Zr3Ti4N7 (C2/m)

The starting structure is that of TiN (Fm-3m), with 3/7 of the Ti replaced by Zr in one ordered arrangement.

How was it computed?
We optimised the atoms and lattice with plane-wave PBEsol, keeping the symmetry. For comparison we relaxed it with the machine-learned potential PET-OMAD-S.

Computing times, on virtual CPUs of a shared Intel Xeon (Granite Rapids) server
Method | k-points | One run
PBEsol | 11×11×4 | 4 min on 1 CPU
r2SCAN+SOC | 11×11×4 | 12 min on 6 CPUs
PET-OMAD-S | n/a | under 1 s on 1 CPU
One run is the wall time to compute the 14-atom cell from scratch, at fixed geometry with those k-points, plus any analysis of its bands, orbitals and charges, which differs between methods.

The density of states is a broadened average over interpolated bands, and can be 20% or more from the value at the Fermi level itself. The k-mesh alone can make changes of about 3% in the density of states, so its trend here is hardly resolved.

Where are the atoms?
The crystal is monoclinic (C2/m). Its primitive cell in POSCAR format:
Zr3Ti4N7
1.0
-0.5165 -1.5441 -5.0977
-0.5165 1.5441 -5.0977
9.2853 0 -0.0002
N Ti Zr
7 4 3
Direct
0.7927 0.7927 0.1541
0.3504 0.3504 0.4261
0.9273 0.9273 0.7129
0.5 0.5 0
0.0727 0.0727 0.2871
0.6496 0.6496 0.5739
0.2073 0.2073 0.8459
0.4265 0.4265 0.2186
0.5735 0.5735 0.7814
0.7172 0.7172 0.3601
0.2828 0.2828 0.6399
0.8563 0.8563 0.9246
0 0 0.5
0.1437 0.1437 0.0754

What is known of its stability?
At 0 K, PBEsol finds no imaginary vibration at the zone centre.

What does the calculation predict?
Property | PBEsol | PET-OMAD-S
Formation energy (eV/atom) | −1.870 | −1.914
Volume per atom (Å³) | 10.44 | 10.42
Bulk modulus (GPa) | 274 | 248
Density of states within 0.4 eV of E_F (states/eV per atom) | 0.40 | n/a
Shear modulus (GPa) | 170 | 138
Highest phonon at Γ (cm⁻¹) | 632 | 624

It has no band gap in PBEsol, and the states at the Fermi level are mainly Ti d.